Computed properties of Ba2Co3O5 (Immm)

This crystal was built from Sr2Cu3O5 (Immm) by replacing Cu by Co, then replacing Sr by Ba.

PBEsol: plane-wave DFT (VASP), gave the structure
PET-OMat-S: machine-learned potential, relaxed for itself
r2SCAN: meta-GGA DFT (VASP), at the PBEsol geometry

Computing times, on virtual CPUs of a shared Intel Xeon server
Method | k-points | One run
PBEsol (VASP) | 9×9×9 | 4.3 min on 16 CPUs
r2SCAN (VASP) | 9×9×9 | 18 min on 16 CPUs
OFR2 (VASP) | 9×9×9 | 9.4 min on 16 CPUs
PET-OMat-S | n/a | under 1 s on 1 CPU
One run is the wall time to compute the 10-atom cell from scratch, at fixed geometry with those k-points, plus any analysis of its bands, orbitals and charges, which differs between methods.

PBEsol often misses the gap of magnetic compounds like this one. The density of states is a broadened average over interpolated bands, and can be 20% or more from the value at the Fermi level itself. The spins were started parallel, and another order may lie lower.

Property | Method and value
Formation energy (eV/atom) | PBEsol gives −1.551
Spin moment per atom (μB) | PBEsol gives 0.67, r2SCAN gives 0.77
Volume per atom (Å³) | PBEsol gives 13.06, PET-OMat-S gives 14.57
Bulk modulus (GPa) | PET-OMat-S gives 82
Density of states within 0.4 eV of E_F (states/eV per atom) | PBEsol gives 0.79, r2SCAN gives 0.33

It has no band gap in PBEsol, and the states at the Fermi level are mainly Co d. PBEsol+DMFT in the program w2dynamics has no result, as its Monte Carlo chains stayed in different states.

At 0 K, PET-OMat-S finds no imaginary vibration in a supercell of 40 atoms.

The crystal is orthorhombic (Immm). Its primitive cell in fractional coordinates:
a, b, c = 3.835, 3.882, 9.189 Å; α, β, γ = 102.19°, 102.04°, 90°
O 0 0.5 0
O 0.8945 0.8945 0.789
O 0.1055 0.1055 0.211
O 0.2502 0.7502 0.5004
O 0.7498 0.2498 0.4996
Co 0 0 0
Co 0.786 0.786 0.572
Co 0.214 0.214 0.428
Ba 0.6081 0.6081 0.2162
Ba 0.3919 0.3919 0.7838